Relaxed structures: HfTi2NbN4

Hydrostatic pressure was applied to HfTi2NbN4. The atoms and the lattice relaxed at each pressure.

HfTi2NbN4 (Pmm2), at 1.5 GPa, relaxed in PBE (VASP):
{"group": "Pmm2", "cell": {"a": 3.075, "b": 4.382, "c": 6.184}, "sites": [["Hf", "1a", 0, 0, 0.4975], ["N", "1b", 0, 0.5, 0.0121], ["N", "1b", 0, 0.5, 0.4918], ["N", "1c", 0.5, 0, 0.2427], ["N", "1c", 0.5, 0, 0.7566], ["Nb", "1d", 0.5, 0.5, 0.762], ["Ti", "1a", 0, 0, 0.0004], ["Ti", "1d", 0.5, 0.5, 0.2369]]}

HfTi2NbN4 (Pmm2), at 3 GPa, relaxed in PBE (VASP):
{"group": "Pmm2", "cell": {"a": 3.069, "b": 4.375, "c": 6.174}, "sites": [["Hf", "1a", 0, 0, 0.4975], ["N", "1b", 0, 0.5, 0.0122], ["N", "1b", 0, 0.5, 0.4916], ["N", "1c", 0.5, 0, 0.2425], ["N", "1c", 0.5, 0, 0.7568], ["Nb", "1d", 0.5, 0.5, 0.7617], ["Ti", "1a", 0, 0, 0.0005], ["Ti", "1d", 0.5, 0.5, 0.2373]]}

HfTi2NbN4 (Pmm2), at 4.5 GPa, relaxed in PBE (VASP):
{"group": "Pmm2", "cell": {"a": 3.064, "b": 4.367, "c": 6.163}, "sites": [["Hf", "1a", 0, 0, 0.4975], ["N", "1b", 0, 0.5, 0.0122], ["N", "1b", 0, 0.5, 0.4914], ["N", "1c", 0.5, 0, 0.2424], ["N", "1c", 0.5, 0, 0.757], ["Nb", "1d", 0.5, 0.5, 0.7615], ["Ti", "1a", 0, 0, 0.0005], ["Ti", "1d", 0.5, 0.5, 0.2376]]}

HfTi2NbN4 (Pmm2), at 6 GPa, relaxed in PBE (VASP):
{"group": "Pmm2", "cell": {"a": 3.058, "b": 4.36, "c": 6.153}, "sites": [["Hf", "1a", 0, 0, 0.4975], ["N", "1b", 0, 0.5, 0.0122], ["N", "1b", 0, 0.5, 0.4912], ["N", "1c", 0.5, 0, 0.2422], ["N", "1c", 0.5, 0, 0.7571], ["Nb", "1d", 0.5, 0.5, 0.7613], ["Ti", "1a", 0, 0, 0.0006], ["Ti", "1d", 0.5, 0.5, 0.2379]]}
